Relaxed structures: Ba2HfO4

Biaxial strain was applied to Ba2HfO4 in the (110) plane. Positive strain is tensile. Indices refer to the conventional cell of the ordered crystal (I4/mmm). The atoms and the rest of the lattice relaxed, so that the only stress is the imposed one.

Ba2HfO4 (I4/mmm), -1% biaxial strain in the (110) plane, relaxed in PBEsol (VASP):
{"group": "Fmmm", "cell": {"a": 5.79, "b": 5.892, "c": 13.198}, "sites": [["Ba", "8i", 0, 0, 0.3526], ["Hf", "4a", 0, 0, 0], ["O", "8e", 0.25, 0.25, 0], ["O", "8i", 0, 0, 0.1578]]}

Ba2HfO4 (I4/mmm), -0.5% biaxial strain in the (110) plane, relaxed in PBEsol (VASP):
{"group": "Fmmm", "cell": {"a": 5.819, "b": 5.87, "c": 13.265}, "sites": [["Ba", "8i", 0, 0, 0.3526], ["Hf", "4a", 0, 0, 0], ["O", "8e", 0.25, 0.25, 0], ["O", "8i", 0, 0, 0.1573]]}

Ba2HfO4 (I4/mmm), +0.5% biaxial strain in the (110) plane, relaxed in PBEsol (VASP):
{"group": "Fmmm", "cell": {"a": 5.827, "b": 5.878, "c": 13.398}, "sites": [["Ba", "8i", 0, 0, 0.3526], ["Hf", "4a", 0, 0, 0], ["O", "8e", 0.25, 0.25, 0], ["O", "8i", 0, 0, 0.1564]]}

Ba2HfO4 (I4/mmm), +1% biaxial strain in the (110) plane, relaxed in PBEsol (VASP):
{"group": "Fmmm", "cell": {"a": 5.807, "b": 5.907, "c": 13.465}, "sites": [["Ba", "8i", 0, 0, 0.3527], ["Hf", "4a", 0, 0, 0], ["O", "8e", 0.25, 0.25, 0], ["O", "8i", 0, 0, 0.156]]}

Ba2HfO4 (I4/mmm), +1% biaxial strain in the (110) plane, other dimensions held, relaxed in PBEsol (VASP):
{"group": "Fmmm", "cell": {"a": 5.849, "b": 5.907, "c": 13.465}, "sites": [["Ba", "8i", 0, 0, 0.3529], ["Hf", "4a", 0, 0, 0], ["O", "8e", 0.25, 0.25, 0], ["O", "8i", 0, 0, 0.1559]]}
